Hexagonal NbPd2Al from first principles

This crystal was modelled from HfPd2Al (P63/mmc) by replacing Hf by Nb.

r2SCAN: meta-GGA DFT (VASP), gave the structure
HSE06: hybrid DFT (VASP), at the r2SCAN geometry
PET-OMAD-S: machine-learned potential, relaxed for itself

Computing times, on virtual CPUs of a shared AMD EPYC server
Method | k-points | One run
r2SCAN (VASP) | 10×10×4 | 5 min on 1 CPU
MS-B86bl (VASP) | 10×10×4 | 5.6 min on 1 CPU
HSE06 (VASP) | 8×8×4 | 16 min on 16 CPUs
PET-OMAD-S | n/a | under 1 s on 1 CPU
One run is the wall time to compute the 8-atom cell from scratch, at fixed geometry with those k-points, plus any analysis of its bands, orbitals and charges, which differs between methods. HSE06 (VASP) takes its exact exchange from every second k-point along each axis.

HSE06 tends to make a metal's bands too wide and its moments too large, so a GGA is often nearer to measurement. The density of states is a broadened average over interpolated bands, and can be 20% or more from the value at the Fermi level itself.

data_NbPd2Al
_symmetry_space_group_name_H-M 'P63/mmc'
_symmetry_Int_Tables_number 194
_cell_length_a 4.248
_cell_length_b 4.248
_cell_length_c 8.246
_cell_angle_alpha 90
_cell_angle_beta 90
_cell_angle_gamma 120
loop_
_atom_site_label
_atom_site_fract_x
_atom_site_fract_y
_atom_site_fract_z
Al1 0 0 0
Pd1 0.6667 0.3333 0.0855
Nb1 0.3333 0.6667 0.25

At 0 K, PET-OMAD-S finds no imaginary vibration in a supercell of 32 atoms.

Formation energy (eV/atom): r2SCAN gives −0.499, PET-OMAD-S gives −0.507
Volume per atom (Å³): r2SCAN gives 16.11, PET-OMAD-S gives 15.85
Bulk modulus (GPa): PET-OMAD-S gives 174
Density of states at E_F (states/eV per atom): r2SCAN gives 0.65, HSE06 gives 0.44

It has no band gap in r2SCAN, and the states at the Fermi level are mainly Nb d and Pd d. It has none in HSE06 either.